Trigonal HgZn2S2Se from first principles

The starting structure is that of ZnS (R3m), with 1/3 of the S replaced by Se and 1/3 of the Zn replaced by Hg in one ordered arrangement.

The geometry is from HSE06 (our DFT code, 420 eV cutoff) under symmetry constraints. Values from r2SCAN (our DFT code) and the machine-learned potential MACE-MPA-0 follow a separate relaxation.

Computing times, on virtual CPUs of a shared AMD EPYC server
Method | k-points | One run
HSE06 (our DFT code) | 8×8×8 | 88 s on 8 CPUs
HSE06 (VASP) | 4×4×4 | not given
r2SCAN (our DFT code) | 8×8×8 | 1.7 min on 1 CPU
r2SCAN+D3(BJ) (our DFT code) | 8×8×8 | 35 s on 1 CPU
HISS (our DFT code) | 4×4×4 | 84 s on 1 CPU
MACE-MPA-0 | n/a | under 1 s on 1 CPU
One run is the wall time to compute the 6-atom cell from scratch, at fixed geometry with those k-points, plus any analysis of its bands, orbitals and charges, which differs between methods. Semilocal runs correct the energies, forces and stresses of HSE06 (VASP) for a coarse k-mesh, and a single run's time leaves them out.

Spin-orbit coupling is left out of the properties listed below, though the crystal holds Hg. The formation energy's elemental references include the S8 molecule.

Band gap (eV): HSE06 gives 1.02, r2SCAN gives 0.50
Formation energy (eV/atom): HSE06 gives −0.674, r2SCAN gives −0.664, MACE-MPA-0 gives −0.530
Volume per atom (Å³): HSE06 gives 22.88, r2SCAN gives 22.55, MACE-MPA-0 gives 23.39
Bulk modulus (GPa): MACE-MPA-0 gives 54

In HSE06 the gap is direct; the valence edge is mainly Se p; the conduction edge is mainly Zn s, S s and Hg s. LDA in the program Quantum ESPRESSO disagrees on the band gap, giving 0.00 eV. vdW-DF3-opt1 typically makes a semiconductor's gap 1.2 eV too narrow. VdW-DF3-opt1 in the program Quantum ESPRESSO disagrees on the band gap, giving 0.00 eV.

At 0 K, PBEsol in our DFT code finds no imaginary vibration at the zone centre.

The crystal is trigonal (R3m). Its primitive cell in POSCAR format:
HgZn2S2Se
1.0
1.9926 3.4513 0
-1.9926 3.4513 0
0 -2.3008 9.981
S Zn Se Hg
2 2 1 1
Direct
0.9187 0.9187 0.756
0.6878 0.6878 0.0635
0.9972 0.9972 0.9916
0.5617 0.5617 0.6851
0.4795 0.4795 0.4385
0.7718 0.7718 0.3154